Relaxed structures: InGaSe2

In a sheet of InGaSe2, one Ga atom in 9 was replaced by Si or Pb. All runs used one cell of 36 atoms, in which the atoms and the in-plane lattice relaxed.

Si substituting for Ga in a sheet of InGaSe2, 1 in 9, spin-polarized, relaxed in PBEsol (GPAW):
36
Lattice="11.6488 0 0 -5.8244 10.0882 0 0 0 18.1147" pbc="T T F"
Se 7.766 2.251 6.51
Se -1.949 5.6 6.51
Se 1.941 5.612 6.49
Se 5.832 5.6 6.51
Se 0.006 8.964 6.49
Se 3.877 8.964 6.49
Se 0.011 2.236 6.587
Se 3.872 2.236 6.587
Se -3.883 8.98 6.587
In 1.941 1.121 7.925
In 5.851 1.098 7.862
In 9.681 1.098 7.862
In 0.006 4.518 7.862
In 3.876 4.518 7.862
In 7.766 4.484 7.872
In -1.908 7.835 7.862
In 1.941 7.846 7.852
In 5.791 7.835 7.862
Si 1.941 1.121 10.537
Ga 5.863 1.087 10.464
Ga 9.669 1.087 10.464
Ga 0.01 4.534 10.464
Ga 3.873 4.534 10.464
Ga 7.766 4.484 10.476
Ga -1.893 7.829 10.464
Ga 1.941 7.846 10.464
Ga 5.776 7.829 10.464
Se 0.067 2.203 11.518
Se 3.816 2.203 11.518
Se -3.883 9.045 11.518
Se 7.766 2.247 11.613
Se -1.946 5.602 11.613
Se 1.941 5.622 11.617
Se 5.829 5.602 11.613
Se 0.016 8.958 11.617
Se 3.867 8.958 11.617

Pb substituting for Ga in a sheet of InGaSe2, 1 in 9, spin-polarized, relaxed in PBEsol (GPAW):
36
Lattice="11.709 0 0 -5.8545 10.1403 0 0 0 18.1147" pbc="T T F"
Se -0.08 2.299 6.418
Se 3.983 2.299 6.418
Se -3.903 8.922 6.418
Se 7.806 2.246 6.547
Se -1.946 5.637 6.547
Se 1.952 5.627 6.547
Se 5.849 5.637 6.547
Se -0.005 9.017 6.547
Se 3.908 9.017 6.547
In 1.951 1.127 7.567
In 5.837 1.136 7.866
In 9.775 1.136 7.866
In 0.001 4.486 7.866
In 3.902 4.486 7.866
In 7.806 4.507 7.862
In -1.969 7.898 7.866
In 1.952 7.887 7.87
In 5.872 7.898 7.866
Ga 5.87 1.152 10.473
Ga 9.742 1.152 10.473
Ga -0.029 4.507 10.473
Ga 3.932 4.507 10.473
Ga 7.806 4.507 10.463
Ga -1.966 7.861 10.473
Ga 1.952 7.887 10.47
Ga 5.869 7.861 10.473
Pb 1.951 1.127 10.575
Se 7.806 2.252 11.579
Se -1.95 5.634 11.579
Se 1.952 5.622 11.57
Se 5.853 5.634 11.579
Se -0.01 9.019 11.57
Se 3.913 9.019 11.57
Se -0.241 2.392 11.754
Se 4.144 2.392 11.754
Se -3.903 8.736 11.754
